Computed properties of SrY4In5 (P4/mmm)

The starting structure is a calculated one from the Alexandria database (agm006035615).

Method
We optimised the atoms and lattice with plane-wave r2SCAN in our DFT code, keeping the symmetry. We then ran the hybrid HSE06 (our DFT code) and the hybrid HISS (our DFT code) on the result. For comparison we relaxed it with PBEsol (our DFT code).

Computing times, on virtual CPUs of a shared AMD EPYC server
Method | k-points | One run
r2SCAN (our DFT code) | 9×9×2 | 54 s on 1 CPU
r2SCAN (VASP) | 9×9×2 | not given
PBEsol (our DFT code) | 9×9×2 | 33 s on 1 CPU
r2SCAN (our DFT code, second run) | 9×9×2 | 43 s on 1 CPU
HSE06 (our DFT code) | 9×9×2 | 47 s on 8 CPUs
HISS (our DFT code) | 9×9×2 | 83 s on 8 CPUs
One run is the wall time to compute the 10-atom cell from scratch, at fixed geometry with those k-points, plus any analysis of its bands, orbitals and charges, which differs between methods.

HSE06 tends to make a metal's bands too wide and its moments too large, so a GGA is often nearer to measurement. HISS tends to make a metal's bands too wide and its moments too large, so a GGA is often nearer to measurement. HISS is a doubly range-separated hybrid on PBE, with exact exchange only at middle range. The density of states is a broadened average over interpolated bands, and can be 20% or more from the value at the Fermi level itself.

Properties
Formation energy (eV/atom): r2SCAN gives −0.602, PBEsol gives −0.530
Volume per atom (Å³): r2SCAN gives 27.75, PBEsol gives 26.63
Bulk modulus (GPa): PBEsol gives 54
Density of states at E_F (states/eV per atom): r2SCAN gives 0.52, HSE06 gives 0.45, PBEsol gives 0.58, HISS gives 0.44
Shear modulus (GPa): PBEsol gives 21
Highest phonon at Γ (cm⁻¹): PBEsol gives 155

It has no band gap in r2SCAN. It has none in HSE06 or HISS either. The machine-learned potential PET-OMat-S has no result, as it relaxes the parent to another structure.

Stability
At 0 K, PBEsol finds no imaginary vibration at the zone centre.

Structure
The crystal is tetragonal (P4/mmm). Its primitive cell in POSCAR format:
SrY4In5
1.0
3.8211 0 0
0 3.8211 0
0 0 19.0052
Sr Y In
1 4 5
Direct
0 0 0
0 0 0.2101
0 0 0.7899
0 0 0.4037
0 0 0.5963
0.5 0.5 0.5
0.5 0.5 0.1165
0.5 0.5 0.8835
0.5 0.5 0.3078
0.5 0.5 0.6922